MgLa2Pt4Tl3 (P-4m2)

This crystal was modelled from MgLa2Pt4Al3 (P-4m2) by replacing Al by Tl.

The geometry is from r2SCAN (VASP, 450 eV cutoff) under symmetry constraints. Values from PBEsol (GPAW) and the machine-learned potential PET-OMat-S follow a separate relaxation.

Computing times, on virtual CPUs of a shared Intel Xeon server
Method | k-points | One run
r2SCAN (VASP) | 8×8×3 | not given
PBEsol (GPAW) | 8×8×3 | 3 min on 4 CPUs
MVS (VASP) | 8×8×3 | not given
MS2 (VASP) | 8×8×3 | not given
HSE06 (VASP) | 8×8×4 | not given
PET-OMat-S | n/a | under 1 s on 1 CPU
One run is the wall time to compute the 10-atom cell from scratch, at fixed geometry with those k-points, plus any analysis of its bands, orbitals and charges, which differs between methods. HSE06 (VASP) takes its exact exchange from every second k-point along each axis.

The cell's proportions changed by 22% as it relaxed. Optical values are for the mean permittivity over polarisations, from direct transitions, broadened by 0.1 eV or more, and lack excitons, local fields and phonons. They have a k-mesh of their own (12×12×4), which can leave them a few per cent off. Free electrons have Gaussian fillings of 0.2 eV here, and an assumed damping of 0.1 eV. In tests on known metals, the reflectance of orange or red light was typically 5 points off, but up to 30 in coloured ones such as copper and gold. In tests on known crystals, the index and extinction at 193 nm were typically 0.1 off, and at times 0.6.

data_MgLa2Pt4Tl3
_symmetry_space_group_name_H-M 'P-4m2'
_symmetry_Int_Tables_number 115
_cell_length_a 4.231
_cell_length_b 4.231
_cell_length_c 12.736
_cell_angle_alpha 90
_cell_angle_beta 90
_cell_angle_gamma 90
loop_
_atom_site_label
_atom_site_fract_x
_atom_site_fract_y
_atom_site_fract_z
Mg1 0 0 0
Tl1 0.5 0.5 0
Tl2 0.5 0 0.3646
La1 0 0.5 0.2371
Pt1 0.5 0.5 0.5
Pt2 0 0 0.5
Pt3 0.5 0 0.1481

Property | Method and value
Formation energy (eV/atom) | r2SCAN gives −0.628, PBEsol gives −0.540, PET-OMat-S gives −0.536
Volume per atom (Å³) | r2SCAN gives 22.80, PBEsol gives 22.16, PET-OMat-S gives 23.22
Reflectance at 589 nm (%) | r2SCAN gives 52.9, PBEsol gives 54.3
Refractive index at 589 nm | r2SCAN gives 2.12, PBEsol gives 2.26
Extinction coefficient at 193 nm | r2SCAN gives 1.75, PBEsol gives 1.82
Bulk modulus (GPa) | PET-OMat-S gives 86

It has no band gap in r2SCAN. It has none in HSE06 either. Local-orbital BLYP in the program SIESTA disagrees on the volume per atom, giving 25.00 Å³.

At 0 K, PET-OMat-S finds no imaginary vibration in a supercell of 40 atoms.